Computed properties of AgAl2S4 (I4/mmm)

This crystal was derived from AgIn2S4 (I4/mmm; itself made from Sr2CuO4 by substitution) by replacing In by Al.

The geometry is from PBE (GPAW, 550 eV cutoff) under symmetry constraints. Values from the machine-learned potential PET-OMat-S follow a separate relaxation.

Computing times, on virtual CPUs of a shared server
Method | k-points | One run
PBE (GPAW) | 8×8×8 | 3.9 min on 2 CPUs
PET-OMat-S | n/a | under 1 s on 1 CPU
One run is the wall time to compute the 7-atom cell from scratch, at fixed geometry with those k-points, plus any analysis of its bands, orbitals and charges, which differs between methods.

A machine-learned potential finds that this structure, once disturbed, distorts and gains at least 561 meV per atom. The density of states is a broadened average over interpolated bands, and can be 20% or more from the value at the Fermi level itself. The formation energy's elemental references include the S8 molecule.

The crystal is tetragonal (I4/mmm). Its primitive cell in POSCAR format:
AgAl2S4
1.0
0 -4.8419 0
-4.8419 0 0
2.4209 -2.4209 -6.5467
S Ag Al
4 1 2
Direct
0.5 0 0
0.2394 0.7606 0.5213
0.7606 0.2394 0.4787
0 0.5 0
0 0 0
0.4019 0.5981 0.1962
0.5981 0.4019 0.8038

At 0 K, PET-OMat-S finds it unstable, with imaginary vibration at the zone centre (down to 195i cm⁻¹).

Property | Method and value
Formation energy (eV/atom) | PBE gives −0.053, PET-OMat-S gives −0.041
Volume per atom (Å³) | PBE gives 21.93, PET-OMat-S gives 21.74
Density of states at E_F (states/eV per atom) | PBE gives 0.55

It has no band gap in PBE, and the states at the Fermi level are mainly S p.